Relaxed structures: PdPt5

A uniaxial stress strained PdPt5 along [010]. Positive strain is tensile. Indices refer to the conventional cell of the ordered crystal (C2/m). On the cubic axes of the simpler crystal in which Pd and Pt aren't told apart, [010] is of the type <110>. The atoms and the rest of the lattice relaxed, so that the only stress is the imposed one.

PdPt5 (C2/m), relaxed in r2SCAN (VASP):
{"group": "C2/m", "cell": {"a": 12.128, "b": 2.78, "c": 5.574, "beta": 103.13}, "sites": [["Pd", "2a", 0, 0, 0], ["Pt", "2c", 0, 0, 0.5], ["Pt", "4i", 0.1649, 0.5, 0.3332], ["Pt", "4i", 0.1676, 0.5, 0.8331]]}

PdPt5 (C2/m), -0.75% uniaxial strain along [010], relaxed in r2SCAN (VASP):
{"group": "C2/m", "cell": {"a": 12.174, "b": 2.759, "c": 5.584, "beta": 103.1}, "sites": [["Pd", "2a", 0, 0, 0], ["Pt", "2c", 0, 0, 0.5], ["Pt", "4i", 0.1649, 0.5, 0.3332], ["Pt", "4i", 0.1676, 0.5, 0.8331]]}

PdPt5 (C2/m), -0.75% uniaxial strain along [010], relaxed in PBEsol (VASP):
{"group": "C2/m", "cell": {"a": 12.094, "b": 2.739, "c": 5.535, "beta": 103.13}, "sites": [["Pd", "2a", 0, 0, 0], ["Pt", "2c", 0, 0, 0.5], ["Pt", "4i", 0.1652, 0.5, 0.333], ["Pt", "4i", 0.1674, 0.5, 0.8332]]}

PdPt5 (C2/m), -1.5% uniaxial strain along [010], relaxed in r2SCAN (VASP):
{"group": "C2/m", "cell": {"a": 12.216, "b": 2.738, "c": 5.594, "beta": 103.07}, "sites": [["Pd", "2a", 0, 0, 0], ["Pt", "2c", 0, 0, 0.5], ["Pt", "4i", 0.1649, 0.5, 0.3332], ["Pt", "4i", 0.1676, 0.5, 0.8331]]}

PdPt5 (C2/m), -1.5% uniaxial strain along [010], relaxed in PBEsol (VASP):
{"group": "C2/m", "cell": {"a": 12.14, "b": 2.719, "c": 5.543, "beta": 103.09}, "sites": [["Pd", "2a", 0, 0, 0], ["Pt", "2c", 0, 0, 0.5], ["Pt", "4i", 0.1652, 0.5, 0.333], ["Pt", "4i", 0.1674, 0.5, 0.8332]]}

PdPt5 (C2/m), -2.25% uniaxial strain along [010], relaxed in r2SCAN (VASP):
{"group": "C2/m", "cell": {"a": 12.258, "b": 2.717, "c": 5.605, "beta": 103.05}, "sites": [["Pd", "2a", 0, 0, 0], ["Pt", "2c", 0, 0, 0.5], ["Pt", "4i", 0.1649, 0.5, 0.3332], ["Pt", "4i", 0.1676, 0.5, 0.8331]]}

PdPt5 (C2/m), -2.25% uniaxial strain along [010], relaxed in PBEsol (VASP):
{"group": "C2/m", "cell": {"a": 12.183, "b": 2.698, "c": 5.551, "beta": 103.06}, "sites": [["Pd", "2a", 0, 0, 0], ["Pt", "2c", 0, 0, 0.5], ["Pt", "4i", 0.1652, 0.5, 0.333], ["Pt", "4i", 0.1674, 0.5, 0.8332]]}

PdPt5 (C2/m), -2.25% uniaxial strain along [010], other dimensions held, relaxed in r2SCAN (VASP):
{"group": "C2/m", "cell": {"a": 12.129, "b": 2.717, "c": 5.574, "beta": 103.13}, "sites": [["Pd", "2a", 0, 0, 0], ["Pt", "2c", 0, 0, 0.5], ["Pt", "4i", 0.165, 0.5, 0.333], ["Pt", "4i", 0.1674, 0.5, 0.8332]]}

PdPt5 (C2/m), -2.25% uniaxial strain along [010], other dimensions held, relaxed in PBEsol (VASP):
{"group": "C2/m", "cell": {"a": 12.047, "b": 2.698, "c": 5.528, "beta": 103.16}, "sites": [["Pd", "2a", 0, 0, 0], ["Pt", "2c", 0, 0, 0.5], ["Pt", "4i", 0.1653, 0.5, 0.3329], ["Pt", "4i", 0.1672, 0.5, 0.8333]]}
